Relaxed structures: Se

The crystal structure of Se was changed from P3221 to R-3, R-3m, Pm-3m or P3121. The composition was held, and the atoms and the lattice relaxed within each structure's symmetry.

Se (R-3), relaxed in rev-vdW-DF2 (Quantum ESPRESSO):
{"group": "R-3", "cell": {"a": 10.982, "c": 4.555}, "sites": [["Se", "18f", 0.0398, 0.2124, 0.1255]]}

Se (R-3), relaxed in LDA (VASP):
{"group": "R-3", "cell": {"a": 10.605, "c": 4.368}, "sites": [["Se", "18f", 0.0401, 0.2192, 0.1362]]}

Se (Pm-3m), relaxed in rev-vdW-DF2 (Quantum ESPRESSO):
{"group": "Pm-3m", "cell": {"a": 2.821}, "sites": [["Se", "1a", 0, 0, 0]]}
